Relaxed structures: K3Sb

In K3Sb, every K atom was replaced by Na or Rb. Each began in the structure of K3Sb, and the atoms and the lattice relaxed within its symmetry.

Na3Sb (P63/mmc), relaxed in r2SCAN (VASP):
{"group": "P6_3/mmc", "cell": {"a": 5.322, "c": 9.446}, "sites": [["Na", "2b", 0, 0, 0.25], ["Na", "4f", "1/3", "2/3", 0.5834], ["Sb", "2c", "1/3", "2/3", 0.25]]}

Rb3Sb (P63/mmc), relaxed in PBEsol (VASP):
{"group": "P6_3/mmc", "cell": {"a": 6.288, "c": 11.131}, "sites": [["Rb", "2b", 0, 0, 0.25], ["Rb", "4f", "1/3", "2/3", 0.5819], ["Sb", "2c", "1/3", "2/3", 0.25]]}

Rb3Sb (P63/mmc), relaxed in LDA (GPAW):
{"group": "P6_3/mmc", "cell": {"a": 6.143, "c": 10.854}, "sites": [["Rb", "2b", 0, 0, 0.25], ["Rb", "4f", "1/3", "2/3", 0.5834], ["Sb", "2c", "1/3", "2/3", 0.25]]}

Rb3Sb (P63/mmc), held on the lattice of K3Sb, relaxed in PBEsol (VASP):
{"group": "P6_3/mmc", "cell": {"a": 6.02, "c": 10.686}, "sites": [["Rb", "2b", 0, 0, 0.25], ["Rb", "4f", "1/3", "2/3", 0.584], ["Sb", "2c", "1/3", "2/3", 0.25]]}

Rb3Sb (P63/mmc), held on the lattice of K3Sb, relaxed in LDA (GPAW):
{"group": "P6_3/mmc", "cell": {"a": 5.877, "c": 10.414}, "sites": [["Rb", "2b", 0, 0, 0.25], ["Rb", "4f", "1/3", "2/3", 0.5853], ["Sb", "2c", "1/3", "2/3", 0.25]]}
